Relaxed structures: Si5C

Films of Si5C with (11-20) faces were cut to different thicknesses. Each has the bulk's composition, and bare surfaces. Indices refer to the conventional cell of the ordered crystal (P3m1). On the cubic axes of the simpler crystal in which C and Si aren't told apart, (11-20) is of the type {110}. The in-plane lattice was held at the bulk's, and all atoms relaxed.

The (11-20) surface of Si5C (P3m1), 3.6 Å film, relaxed in PBE (GPAW):
12
Lattice="9.0246 0 0 0 6.267 0 0 0 14.8054" pbc="T T F"
Si 7.581 1.421 6.08
Si 1.703 5.247 6.127
Si 0.636 0.862 7.107
C 4.653 3.285 7.225
Si 3.766 4.891 7.233
Si 6.479 3.095 7.363
Si 6.479 6.228 7.443
C 4.653 0.152 7.581
Si 3.766 1.757 7.572
Si 0.636 3.995 7.699
Si 1.703 2.114 8.678
Si 7.581 4.555 8.725

The (11-20) surface of Si5C (P3m1), 5.4 Å film, relaxed in PBE (GPAW):
18
Lattice="9.0246 0 0 0 6.267 0 0 0 16.6107" pbc="T T F"
Si 1.699 5.102 6.004
Si 7.283 0.839 6.057
Si 0.56 0.757 6.836
Si 6.581 2.909 6.985
Si 3.828 5.078 7.067
C 4.771 3.405 7.493
C 4.547 0.151 8.305
Si 6.471 0.376 8.305
Si 3.806 1.954 8.305
Si 1.505 2.309 8.305
Si 7.679 4.514 8.305
Si 1.002 4.65 8.305
C 4.771 3.405 9.118
Si 3.828 5.078 9.544
Si 6.581 2.909 9.626
Si 0.56 0.757 9.775
Si 7.283 0.839 10.554
Si 1.699 5.102 10.607

The (11-20) surface of Si5C (P3m1), 7.2 Å film, relaxed in PBE (GPAW):
24
Lattice="9.0246 0 0 0 6.267 0 0 0 18.4161" pbc="T T F"
Si 7.277 0.86 5.983
Si 1.779 5.105 5.954
Si 0.59 0.73 6.71
Si 6.443 2.918 6.839
C 4.688 3.343 7.132
Si 3.864 5.035 7.178
Si 0.847 4.416 8.073
Si 6.515 0.195 8.189
C 4.576 0.119 8.316
Si 3.959 2.105 8.338
Si 1.582 2.163 8.283
Si 7.514 4.347 8.285
Si 7.514 1.214 10.131
C 4.576 3.252 10.1
Si 3.959 5.239 10.078
Si 1.582 5.296 10.133
Si 6.515 3.328 10.228
Si 0.847 1.282 10.343
Si 3.864 1.901 11.238
C 4.688 0.21 11.284
Si 6.443 6.052 11.578
Si 0.59 3.863 11.706
Si 7.277 3.993 12.433
Si 1.779 1.971 12.462
